Relaxed structures: Mg2GeSiN4

In Mg2GeSiN4 at 10 GPa, every N atom was replaced by P, As or Sb. Each began in the structure of Mg2GeSiN4, and the atoms and the lattice relaxed at 10 GPa within its symmetry.

Mg2GeSiP4 (I-4), at 10 GPa, relaxed in PBEsol (VASP):
{"group": "I-4", "cell": {"a": 5.941, "c": 8.232}, "sites": [["Ge", "2c", 0, 0.5, 0.25], ["Mg", "2a", 0, 0, 0], ["Mg", "2d", 0, 0.5, 0.75], ["P", "8g", 0.2139, 0.7542, 0.3807], ["Si", "2b", 0, 0, 0.5]]}

Mg2GeSiAs4 (I-4), at 10 GPa, relaxed in PBEsol (VASP):
{"group": "I-4", "cell": {"a": 6.185, "c": 8.348}, "sites": [["As", "8g", 0.2192, 0.7539, 0.3809], ["Ge", "2c", 0, 0.5, 0.25], ["Mg", "2a", 0, 0, 0], ["Mg", "2d", 0, 0.5, 0.75], ["Si", "2b", 0, 0, 0.5]]}
